Relaxed structures: Ge

In pure Ge, every Ge atom was replaced by As or Bi. Each began in the structure of Ge, and the atoms and the lattice relaxed within its symmetry.

Ge (Pm-3m), relaxed in PBE+rVV10L (VASP):
{"group": "Pm-3m", "cell": {"a": 2.708}, "sites": [["Ge", "1a", 0, 0, 0]]}

Ge (Pm-3m), relaxed in LDA (SIESTA):
{"group": "Pm-3m", "cell": {"a": 2.67}, "sites": [["Ge", "1a", 0, 0, 0]]}

As (Pm-3m), unstable to distortion according to a learned potential, relaxed in PBE+rVV10L (VASP):
{"group": "Pm-3m", "cell": {"a": 2.721}, "sites": [["As", "1a", 0, 0, 0]]}

As (Pm-3m), unstable to distortion according to a learned potential, relaxed in r2SCAN (GPAW):
{"group": "Pm-3m", "cell": {"a": 2.702}, "sites": [["As", "1a", 0, 0, 0]]}

Bi (Pm-3m), unstable to distortion according to a learned potential, relaxed in PBE+rVV10L (VASP):
{"group": "Pm-3m", "cell": {"a": 3.256}, "sites": [["Bi", "1a", 0, 0, 0]]}
